Zr3Mn3Ge2Si (P-62m)

The starting structure is that of HfRuSi (Ima2), with Ru replaced by Mn, Hf replaced by Zr, and the Si on one of its sites replaced by Ge.

VASP relaxed the atoms and the lattice in PBE, with PBE PAW potentials (Si, Mn_pv, Ge_d, Zr_sv), a 520 eV cutoff, Gaussian smearing of 0.1 eV and 5×5×5 k-points along the computed cell's own vectors. The spins are collinear and spin–orbit coupling is left out, so no moment has an orbital part. An atom's moment is the part within a sphere round it, so the atoms' moments needn't add up to the cell's. In a test, such moments on V to Ni lay typically 0.2 to 0.4 μB from measured ordered moments. In a test, a search of spin orders like the one below ended with antiparallel spins for three in four known antiferromagnets, and with parallel ones for seven in eight ferromagnets.

Computing times, on virtual CPUs of a shared Intel Xeon server
Method | k-points | Work | Runs | Total CPU time
PBE (VASP) | 5×5×5 | 1 cell of 18 atoms, relaxed | 5 | 5.2 h
A total includes any relaxation, mostly from another method's geometry, and further runs for band edges, spin states, other properties or references, whose cells and meshes can differ.

The PBE formation energy is against the pure elements, each relaxed by the same method, and has no fitted corrections. In a test on known compounds, such values lay typically 0.05 eV per atom from measured enthalpies, and over 0.18 in one case of ten. It doesn't show whether the crystal is stable against other compounds.

The crystal is hexagonal, P-62m (No. 189), with a = 6.704 Å, c = 3.792 Å. These and the sites are of the conventional cell, and the computed one has 18 atoms.

Element | Site | Position | Spin moment in PBE (μB)
Si | 1a | 0, 0, 0 | −0.08
Mn | 3g | 0, 0.2355, 1/2 | 2.74
Ge | 2d | 1/3, 2/3, 1/2 | −0.02
Zr | 3f | 0, 0.5904, 0 | −0.22

Net spin moment of the 18-atom cell: PBE gives 14.53 μB
Formation energy: PBE gives −0.632 eV/atom
Volume: PBE gives 16.40 Å³ per atom

In PBE the state given has parallel spins, and no gap or one of under 0.1 eV. Its spins started with sizes of 4 μB on Mn. The crystal was first relaxed from a start with parallel spins, and two other patterns of signs were then tried at that geometry. The first state is the one given. The nearest other had antiparallel spins that cancel, and lay 92 meV per atom of Mn above it. An order that wasn't tried may lie lower. The relaxation kept the symmetry of the atoms and their starting spins. Any distortions of under 0.02 Å were then averaged out. The crystal started in the space group Ima2 and ended in P-62m.